Al5GaS6 (Cm)

This crystal was derived from GaS (C2/m) by replacing 83.3% of the Ga by Al in an ordered pattern.

How was it computed?
The geometry is from r2SCAN+D3(BJ) (VASP, 450 eV cutoff) under symmetry constraints. Single-point runs followed with the hybrid HSE06+D3(BJ) (VASP). Values from rev-vdW-DF2 (VASP) follow a separate relaxation.

Computing times, on virtual CPUs of a shared Intel Xeon server
Method | k-points | One run
r2SCAN+D3(BJ) (VASP) | 7×7×3 | not given
r2SCAN+D3(BJ) (GPAW) | 7×7×3 | 4.8 min on 8 CPUs
rev-vdW-DF2 (VASP) | 7×7×3 | not given
r2SCAN (GPAW) | 7×7×3 | 8.7 min on 4 CPUs
TASK (GPAW) | 7×7×3 | 6.6 min on 4 CPUs
TPSSh (VASP) | 4×4×2 | not given
HSE06+D3(BJ) (VASP) | 4×4×2 | not given
One run is the wall time to compute the 12-atom cell from scratch, at fixed geometry with those k-points, plus any analysis of its bands, orbitals and charges, which differs between methods.

The formation energy's elemental references include the S8 molecule.

Where are the atoms?
Monoclinic, Cm (No. 8), with a = 16.078 Å, b = 3.573 Å, c = 9.440 Å, β = 104.7°
S 2a (0.9458, 0, 0.667), 2a (0.0547, 0, 0.334), 2a (0.6518, 0, 0.680), 2a (0.3500, 0, 0.318), 2a (0.6599, 0, 0.069), 2a (0.3404, 0, 0.932)
Al 2a (0.9284, 0, 0.902), 2a (0.0727, 0, 0.096), 2a (0.7586, 0, 0.295), 2a (0.2432, 0, 0.709), 2a (0.6423, 0, 0.430)
Ga 2a (0.3523, 0, 0.569)

What is known of its stability?
At 0 K, the machine-learned potential PET-OMAD-S+D3(BJ) finds no imaginary vibration in a supercell of 24 atoms.

What does the calculation predict?
Property | Method and value
Band gap (eV) | r2SCAN+D3(BJ) gives 1.88, HSE06+D3(BJ) gives 2.34, rev-vdW-DF2 gives 1.59
Formation energy (eV/atom) | r2SCAN+D3(BJ) gives −0.981, rev-vdW-DF2 gives −0.937
Volume per atom (Å³) | r2SCAN+D3(BJ) gives 21.86, rev-vdW-DF2 gives 21.94
Harmonic-mean electron mass (m_e) | r2SCAN+D3(BJ) gives 0.869, rev-vdW-DF2 gives 0.797

In r2SCAN+D3(BJ) the gap is indirect. The machine-learned potential PET-OMAD-S+D3(BJ) disagrees on the volume per atom, giving 20.32 Å³.